Relaxed structures: Ag

Films of Ag with (0001) faces were cut to different thicknesses. Each has the bulk's composition, and bare surfaces. The in-plane lattice was held at the bulk's, and all atoms relaxed.

The (0001) surface of Ag (P63/mmc), 7.2 Å film, relaxed in PBE (VASP):
3
Lattice="2.9396 0 0 -1.4698 2.5458 0 0 0 17.7842" pbc="T T F"
Ag 1.47 0.849 6.518
Ag 0 1.697 8.892
Ag 1.47 0.849 11.266

The (0001) surface of Ag (P63/mmc), 9.6 Å film, relaxed in PBE (VASP):
4
Lattice="2.9396 0 0 -1.4698 2.5458 0 0 0 20.1763" pbc="T T F"
Ag 1.47 0.849 6.528
Ag 0 1.697 8.907
Ag 1.47 0.849 11.27
Ag 0 1.697 13.648

The (0001) surface of Ag (P63/mmc), 12.0 Å film, relaxed in PBE (VASP):
5
Lattice="2.9396 0 0 -1.4698 2.5458 0 0 0 22.5685" pbc="T T F"
Ag 1.47 0.849 6.529
Ag 0 1.697 8.91
Ag 1.47 0.849 11.284
Ag 0 1.697 13.659
Ag 1.47 0.849 16.039

The (0001) surface of Ag (P63/mmc), 14.4 Å film, relaxed in PBE (VASP):
6
Lattice="2.9396 0 0 -1.4698 2.5458 0 0 0 24.9606" pbc="T T F"
Ag 1.47 0.849 6.529
Ag 0 1.697 8.907
Ag 1.47 0.849 11.29
Ag 0 1.697 13.671
Ag 1.47 0.849 16.053
Ag 0 1.697 18.431
